Relaxed structures: Ni2Cu

One point defect at a time was put into Ni2Cu: Cu vacancy; Ni-on-Cu antisite. The perfect cell has 27 atoms. Its lattice was held, and the atoms relaxed.

Ni2Cu (P-3m1), spin-polarized, relaxed in PBE (Quantum ESPRESSO):
{"group": "P-3m1", "cell": {"a": 2.503, "c": 6.174}, "sites": [["Cu", "1a", 0, 0, 0], ["Ni", "2d", "1/3", "2/3", 0.6625]]}

A neutral Cu vacancy in Ni2Cu (P-3m1), 27-atom cell, spin-polarized, relaxed in PBE (Quantum ESPRESSO):
{"group": "R-3m", "cell": {"a": 7.509, "c": 18.523}, "sites": [["Cu", "6c", 0, 0, 0.3339], ["Cu", "18f", 0, 0.3278, 0], ["Ni", "18h", 0.1097, 0.5549, 0.2209], ["Ni", "18h", 0.1101, 0.2202, 0.8875], ["Ni", "18h", 0.1107, 0.5554, 0.8881]]}

A neutral Ni-on-Cu antisite in Ni2Cu (P-3m1), 27-atom cell, spin-polarized, relaxed in PBE (Quantum ESPRESSO):
{"group": "R-3m", "cell": {"a": 7.509, "c": 18.523}, "sites": [["Cu", "6c", 0, 0, 0.3331], ["Cu", "18f", 0, 0.3329, 0], ["Ni", "3a", 0, 0, 0], ["Ni", "18h", 0.1104, 0.2207, 0.8883], ["Ni", "18h", 0.1109, 0.2218, 0.5542], ["Ni", "18h", 0.1111, 0.5555, 0.8872]]}
